Relaxed structures: InAl5As3Sb3

In InAl5As3Sb3, every Sb atom was replaced by P or Bi. Each began in the structure of InAl5As3Sb3, and the atoms and the lattice relaxed within its symmetry.

InAl5As3Sb3 (P3m1), relaxed in vdW-DF-cx (VASP):
{"group": "P3m1", "cell": {"a": 4.25, "c": 20.833}, "sites": [["Al", "1a", 0, 0, 0.0009], ["Al", "1a", 0, 0, 0.5031], ["Al", "1b", "1/3", "2/3", 0.1752], ["Al", "1c", "2/3", "1/3", 0.3285], ["Al", "1c", "2/3", "1/3", 0.827], ["As", "1b", "1/3", "2/3", 0.5371], ["As", "1c", "2/3", "1/3", 0.2098], ["As", "1c", "2/3", "1/3", 0.7092], ["In", "1b", "1/3", "2/3", 0.6645], ["Sb", "1a", 0, 0, 0.3748], ["Sb", "1a", 0, 0, 0.873], ["Sb", "1b", "1/3", "2/3", 0.047]]}

InAl5As3Sb3 (P3m1), relaxed in r2SCAN-L (VASP):
{"group": "P3m1", "cell": {"a": 4.24, "c": 20.801}, "sites": [["Al", "1a", 0, 0, 0.0011], ["Al", "1a", 0, 0, 0.5024], ["Al", "1b", "1/3", "2/3", 0.1748], ["Al", "1c", "2/3", "1/3", 0.3282], ["Al", "1c", "2/3", "1/3", 0.8276], ["As", "1b", "1/3", "2/3", 0.5368], ["As", "1c", "2/3", "1/3", 0.2098], ["As", "1c", "2/3", "1/3", 0.7101], ["In", "1b", "1/3", "2/3", 0.6647], ["Sb", "1a", 0, 0, 0.3743], ["Sb", "1a", 0, 0, 0.8733], ["Sb", "1b", "1/3", "2/3", 0.0468]]}

InAl5As3Sb3 (P3m1), relaxed in HISS (our DFT code):
{"group": "P3m1", "cell": {"a": 4.221, "c": 20.72}, "sites": [["Al", "1a", 0, 0, 0.0008], ["Al", "1a", 0, 0, 0.5029], ["Al", "1b", "1/3", "2/3", 0.1748], ["Al", "1c", "2/3", "1/3", 0.3287], ["Al", "1c", "2/3", "1/3", 0.827], ["As", "1b", "1/3", "2/3", 0.5377], ["As", "1c", "2/3", "1/3", 0.21], ["As", "1c", "2/3", "1/3", 0.7091], ["In", "1b", "1/3", "2/3", 0.6648], ["Sb", "1a", 0, 0, 0.3747], ["Sb", "1a", 0, 0, 0.8728], ["Sb", "1b", "1/3", "2/3", 0.0466]]}

InAl5As3P3 (P3m1), relaxed in vdW-DF-cx (VASP):
{"group": "P3m1", "cell": {"a": 3.994, "c": 19.631}, "sites": [["Al", "1a", 0, 0, 0.0041], ["Al", "1a", 0, 0, 0.4895], ["Al", "1b", "1/3", "2/3", 0.1626], ["Al", "1c", "2/3", "1/3", 0.331], ["Al", "1c", "2/3", "1/3", 0.8458], ["As", "1b", "1/3", "2/3", 0.5318], ["As", "1c", "2/3", "1/3", 0.2055], ["As", "1c", "2/3", "1/3", 0.7212], ["In", "1b", "1/3", "2/3", 0.6655], ["P", "1a", 0, 0, 0.3684], ["P", "1a", 0, 0, 0.883], ["P", "1b", "1/3", "2/3", 0.0416]]}

InAl5As3P3 (P3m1), relaxed in r2SCAN-L (VASP):
{"group": "P3m1", "cell": {"a": 3.981, "c": 19.585}, "sites": [["Al", "1a", 0, 0, 0.0048], ["Al", "1a", 0, 0, 0.4882], ["Al", "1b", "1/3", "2/3", 0.1627], ["Al", "1c", "2/3", "1/3", 0.33], ["Al", "1c", "2/3", "1/3", 0.8468], ["As", "1b", "1/3", "2/3", 0.5308], ["As", "1c", "2/3", "1/3", 0.2051], ["As", "1c", "2/3", "1/3", 0.7224], ["In", "1b", "1/3", "2/3", 0.6656], ["P", "1a", 0, 0, 0.3674], ["P", "1a", 0, 0, 0.884], ["P", "1b", "1/3", "2/3", 0.0422]]}

InAl5As3P3 (P3m1), relaxed in HISS (our DFT code):
{"group": "P3m1", "cell": {"a": 3.973, "c": 19.522}, "sites": [["Al", "1a", 0, 0, 0.0038], ["Al", "1a", 0, 0, 0.49], ["Al", "1b", "1/3", "2/3", 0.1629], ["Al", "1c", "2/3", "1/3", 0.331], ["Al", "1c", "2/3", "1/3", 0.845], ["As", "1b", "1/3", "2/3", 0.5323], ["As", "1c", "2/3", "1/3", 0.2056], ["As", "1c", "2/3", "1/3", 0.7204], ["In", "1b", "1/3", "2/3", 0.6658], ["P", "1a", 0, 0, 0.3688], ["P", "1a", 0, 0, 0.8826], ["P", "1b", "1/3", "2/3", 0.0418]]}

InAl5As3Bi3 (P3m1), relaxed in vdW-DF-cx (VASP):
{"group": "P3m1", "cell": {"a": 4.307, "c": 21.173}, "sites": [["Al", "1a", 0, 0, 0.0001], ["Al", "1a", 0, 0, 0.5058], ["Al", "1b", "1/3", "2/3", 0.1784], ["Al", "1c", "2/3", "1/3", 0.328], ["Al", "1c", "2/3", "1/3", 0.8224], ["As", "1b", "1/3", "2/3", 0.5381], ["As", "1c", "2/3", "1/3", 0.211], ["As", "1c", "2/3", "1/3", 0.7065], ["Bi", "1a", 0, 0, 0.3764], ["Bi", "1a", 0, 0, 0.871], ["Bi", "1b", "1/3", "2/3", 0.0487], ["In", "1b", "1/3", "2/3", 0.6638]]}

InAl5As3Bi3 (P3m1), relaxed in r2SCAN-L (VASP):
{"group": "P3m1", "cell": {"a": 4.306, "c": 21.181}, "sites": [["Al", "1a", 0, 0, 0.0004], ["Al", "1a", 0, 0, 0.5055], ["Al", "1b", "1/3", "2/3", 0.1788], ["Al", "1c", "2/3", "1/3", 0.3277], ["Al", "1c", "2/3", "1/3", 0.8222], ["As", "1b", "1/3", "2/3", 0.5378], ["As", "1c", "2/3", "1/3", 0.2113], ["As", "1c", "2/3", "1/3", 0.7068], ["Bi", "1a", 0, 0, 0.376], ["Bi", "1a", 0, 0, 0.871], ["Bi", "1b", "1/3", "2/3", 0.0488], ["In", "1b", "1/3", "2/3", 0.6637]]}

InAl5As3Bi3 (P3m1), relaxed in HISS (our DFT code):
{"group": "P3m1", "cell": {"a": 4.277, "c": 21.029}, "sites": [["Al", "1a", 0, 0, 0.5056], ["Al", "1a", 0, 0, 0], ["Al", "1b", "1/3", "2/3", 0.1774], ["Al", "1c", "2/3", "1/3", 0.3281], ["Al", "1c", "2/3", "1/3", 0.8229], ["As", "1b", "1/3", "2/3", 0.5389], ["As", "1c", "2/3", "1/3", 0.2111], ["As", "1c", "2/3", "1/3", 0.7067], ["Bi", "1a", 0, 0, 0.3762], ["Bi", "1a", 0, 0, 0.8708], ["Bi", "1b", "1/3", "2/3", 0.0478], ["In", "1b", "1/3", "2/3", 0.6645]]}

InAl5As3Bi3 (P3m1), held on the lattice of InAl5As3Sb3, relaxed in vdW-DF-cx (VASP):
{"group": "P3m1", "cell": {"a": 4.25, "c": 20.833}, "sites": [["Al", "1a", 0, 0, 0.0003], ["Al", "1a", 0, 0, 0.506], ["Al", "1b", "1/3", "2/3", 0.1789], ["Al", "1c", "2/3", "1/3", 0.3279], ["Al", "1c", "2/3", "1/3", 0.8225], ["As", "1b", "1/3", "2/3", 0.5374], ["As", "1c", "2/3", "1/3", 0.2105], ["As", "1c", "2/3", "1/3", 0.7061], ["Bi", "1a", 0, 0, 0.3766], ["Bi", "1a", 0, 0, 0.8712], ["Bi", "1b", "1/3", "2/3", 0.0491], ["In", "1b", "1/3", "2/3", 0.6634]]}

InAl5As3Bi3 (P3m1), held on the lattice of InAl5As3Sb3, relaxed in r2SCAN-L (VASP):
{"group": "P3m1", "cell": {"a": 4.24, "c": 20.8}, "sites": [["Al", "1a", 0, 0, 0.0002], ["Al", "1a", 0, 0, 0.5058], ["Al", "1b", "1/3", "2/3", 0.1787], ["Al", "1c", "2/3", "1/3", 0.3277], ["Al", "1c", "2/3", "1/3", 0.8227], ["As", "1b", "1/3", "2/3", 0.5374], ["As", "1c", "2/3", "1/3", 0.2108], ["As", "1c", "2/3", "1/3", 0.7068], ["Bi", "1a", 0, 0, 0.3763], ["Bi", "1a", 0, 0, 0.8711], ["Bi", "1b", "1/3", "2/3", 0.049], ["In", "1b", "1/3", "2/3", 0.6637]]}

InAl5As3Bi3 (P3m1), held on the lattice of InAl5As3Sb3, relaxed in HISS (our DFT code):
{"group": "P3m1", "cell": {"a": 4.221, "c": 20.719}, "sites": [["Al", "1a", 0, 0, 0.0001], ["Al", "1a", 0, 0, 0.5058], ["Al", "1b", "1/3", "2/3", 0.1777], ["Al", "1c", "2/3", "1/3", 0.328], ["Al", "1c", "2/3", "1/3", 0.823], ["As", "1b", "1/3", "2/3", 0.5384], ["As", "1c", "2/3", "1/3", 0.2107], ["As", "1c", "2/3", "1/3", 0.7065], ["Bi", "1a", 0, 0, 0.3764], ["Bi", "1a", 0, 0, 0.8711], ["Bi", "1b", "1/3", "2/3", 0.0482], ["In", "1b", "1/3", "2/3", 0.6642]]}
